Relaxed structures: NaAgClI

In NaAgClI, every Ag atom was replaced by Cu, In or Cs. Each began in the structure of NaAgClI, and the atoms and the lattice relaxed within its symmetry.

NaCsClI (P4/mmm), unstable to distortion according to a learned potential, relaxed in PBEsol (GPAW):
{"group": "P4/mmm", "cell": {"a": 5.131, "c": 6.481}, "sites": [["Cl", "1b", 0, 0, 0.5], ["Cs", "1a", 0, 0, 0], ["I", "1c", 0.5, 0.5, 0], ["Na", "1d", 0.5, 0.5, 0.5]]}

NaInClI (P4/mmm), held on the lattice of NaAgClI, relaxed in PBEsol (GPAW):
{"group": "P4/mmm", "cell": {"a": 4.089, "c": 6.15}, "sites": [["Cl", "1b", 0, 0, 0.5], ["I", "1c", 0.5, 0.5, 0], ["In", "1a", 0, 0, 0], ["Na", "1d", 0.5, 0.5, 0.5]]}
